Crystal record: YLuV2O8 (I-4)

YLuV2O8 was built from LuVO4 (I41/a) by replacing 50% of the Lu by Y in an ordered pattern.

How was it computed?
The geometry is from PBE (VASP, 520 eV cutoff) under symmetry constraints. Single-point runs followed with the hybrid HSE06 (VASP) and PBE+U (GPAW; U = 3.25 eV on V 3d). Values from the machine-learned potential PET-OMat-S follow a separate relaxation.

Computing times, on virtual CPUs of a shared server
Method | k-points | One run
PBE (VASP) | 5×5×5 | not given
PBE+U (GPAW) | 5×5×5 | 6.2 min on 2 CPUs
r2SCAN (GPAW) | 5×5×5 | 19 min on 6 CPUs
HSE06 (VASP) | 3×3×3 | not given
PET-OMat-S | n/a | under 1 s on 1 CPU
One run is the wall time to compute the 12-atom cell from scratch, at fixed geometry with those k-points, plus any analysis of its bands, orbitals and charges, which differs between methods.

PBE (VASP): With the Lu_3 pseudopotential, Lu's bonds to O and F come out up to about 1% shorter than in all-electron runs with the same functional, and volumes up to 4% smaller.

Where are the atoms?
Tetragonal, I-4 (No. 82), with a = 5.030 Å, c = 11.169 Å
O 8g (0.144, 0.744, 0.0820), 8g (0.349, 0.257, 0.1707)
V 2a (0, 0, 0), 2d (1/2, 0, 1/4)
Y 2b (0, 0, 1/2)
Lu 2c (0, 1/2, 1/4)

Y has 8 O at 2.36 to 2.39 Å; Lu has 8 O at 2.32 to 2.36 Å; V has 4 O at 1.74 Å.

What does the calculation predict?
Property | Method and value
Band gap (eV) | PBE gives 2.57, HSE06 gives 4.08, PBE+U gives 2.93
Formation energy (eV/atom) | PBE gives −3.021
Volume per atom (Å³) | PBE gives 11.77, PET-OMat-S gives 11.87
Mean static permittivity | PBE gives 17.7
Bulk modulus (GPa) | PET-OMat-S gives 144
Harmonic-mean hole mass (m_e) | PBE+U gives 2.20
Mean electronic permittivity | PBE gives 5.02

In PBE the gap is direct; the valence edge is mainly O p; the conduction edge is mainly V d.

What has been measured?
A sample of this composition has been made, with a cell that fits I41/amd (Vasylechko et al., 2018).

What is known of its stability?
At 0 K, PBE finds no imaginary vibration at the zone centre.